Relaxed structures: Ni5GeSi

In Ni5GeSi, one Ge atom in 4 was replaced by Al, Zn or Ga. All runs used one cell of 28 atoms, in which the atoms and the lattice relaxed.

Ni5GeSi (P4/mmm), relaxed in HSE06:
{"group": "P4/mmm", "cell": {"a": 3.6, "c": 6.162}, "sites": [["Ge", "1c", 0.5, 0.5, 0], ["Ni", "1a", 0, 0, 0], ["Ni", "4i", 0, 0.5, 0.2803], ["Si", "1b", 0, 0, 0.5]]}

Al substituting for Ge in Ni5GeSi (P4/mmm), 1 in 4, relaxed in r2SCAN:
{"group": "I4/mmm", "cell": {"a": 7.238, "c": 12.257}, "sites": [["Al", "2b", 0, 0, 0.5], ["Ge", "2a", 0, 0, 0], ["Ge", "4c", 0, 0.5, 0], ["Ni", "8h", 0.2487, 0.2487, 0.5], ["Ni", "16n", 0, 0.2495, 0.139], ["Ni", "16n", 0, 0.2511, 0.36], ["Si", "8f", 0.25, 0.25, 0.25]]}

Al substituting for Ge in Ni5GeSi (P4/mmm), 1 in 4, relaxed in PBEsol:
{"group": "I4/mmm", "cell": {"a": 7.212, "c": 12.273}, "sites": [["Al", "2b", 0, 0, 0.5], ["Ge", "2a", 0, 0, 0], ["Ge", "4c", 0, 0.5, 0], ["Ni", "8h", 0.2489, 0.2489, 0.5], ["Ni", "16n", 0, 0.2494, 0.139], ["Ni", "16n", 0, 0.2513, 0.3601], ["Si", "8f", 0.25, 0.25, 0.25]]}

Al substituting for Ge in Ni5GeSi (P4/mmm), 1 in 4, relaxed in HSE06:
{"group": "I4/mmm", "cell": {"a": 7.201, "c": 12.321}, "sites": [["Al", "2a", 0, 0, 0], ["Ge", "2b", 0, 0, 0.5], ["Ge", "4c", 0, 0.5, 0], ["Ni", "8h", 0.2493, 0.2493, 0], ["Ni", "16n", 0, 0.2494, 0.36], ["Ni", "16n", 0, 0.2513, 0.1407], ["Si", "8f", 0.25, 0.25, 0.25]]}

Zn substituting for Ge in Ni5GeSi (P4/mmm), 1 in 4, relaxed in r2SCAN:
{"group": "I4/mmm", "cell": {"a": 7.252, "c": 12.221}, "sites": [["Ge", "2a", 0, 0, 0], ["Ge", "4c", 0, 0.5, 0], ["Ni", "8h", 0.2497, 0.2497, 0.5], ["Ni", "16n", 0, 0.2492, 0.139], ["Ni", "16n", 0, 0.2519, 0.36], ["Si", "8f", 0.25, 0.25, 0.25], ["Zn", "2b", 0, 0, 0.5]]}

Zn substituting for Ge in Ni5GeSi (P4/mmm), 1 in 4, relaxed in PBEsol:
{"group": "I4/mmm", "cell": {"a": 7.222, "c": 12.243}, "sites": [["Ge", "2a", 0, 0, 0], ["Ge", "4c", 0, 0.5, 0], ["Ni", "8h", 0.2497, 0.2497, 0.5], ["Ni", "16n", 0, 0.2493, 0.1391], ["Ni", "16n", 0, 0.2516, 0.3601], ["Si", "8f", 0.25, 0.25, 0.25], ["Zn", "2b", 0, 0, 0.5]]}

Zn substituting for Ge in Ni5GeSi (P4/mmm), 1 in 4, relaxed in HSE06:
{"group": "I4/mmm", "cell": {"a": 7.226, "c": 12.271}, "sites": [["Ge", "2a", 0, 0, 0], ["Ge", "4c", 0, 0.5, 0], ["Ni", "8h", 0.2489, 0.2489, 0], ["Ni", "16n", 0, 0.2488, 0.14], ["Ni", "16n", 0, 0.2534, 0.359], ["Si", "8f", 0.25, 0.25, 0.25], ["Zn", "2b", 0, 0, 0.5]]}

Ga substituting for Ge in Ni5GeSi (P4/mmm), 1 in 4, relaxed in r2SCAN:
{"group": "I4/mmm", "cell": {"a": 7.244, "c": 12.253}, "sites": [["Ga", "2a", 0, 0, 0], ["Ge", "2b", 0, 0, 0.5], ["Ge", "4c", 0, 0.5, 0], ["Ni", "8h", 0.2498, 0.2498, 0], ["Ni", "16n", 0, 0.2495, 0.3608], ["Ni", "16n", 0, 0.2513, 0.1398], ["Si", "8f", 0.25, 0.25, 0.25]]}

Ga substituting for Ge in Ni5GeSi (P4/mmm), 1 in 4, relaxed in PBEsol:
{"group": "I4/mmm", "cell": {"a": 7.216, "c": 12.269}, "sites": [["Ga", "2a", 0, 0, 0], ["Ge", "2b", 0, 0, 0.5], ["Ge", "4c", 0, 0.5, 0], ["Ni", "8h", 0.2499, 0.2499, 0], ["Ni", "16n", 0, 0.2495, 0.3608], ["Ni", "16n", 0, 0.2513, 0.1397], ["Si", "8f", 0.25, 0.25, 0.25]]}

Ga substituting for Ge in Ni5GeSi (P4/mmm), 1 in 4, relaxed in HSE06:
{"group": "I4/mmm", "cell": {"a": 7.207, "c": 12.324}, "sites": [["Ga", "2b", 0, 0, 0.5], ["Ge", "2a", 0, 0, 0], ["Ge", "4c", 0, 0.5, 0], ["Ni", "8h", 0.2495, 0.2495, 0], ["Ni", "16n", 0, 0.2493, 0.1403], ["Ni", "16n", 0, 0.2518, 0.3593], ["Si", "8f", 0.25, 0.25, 0.25]]}
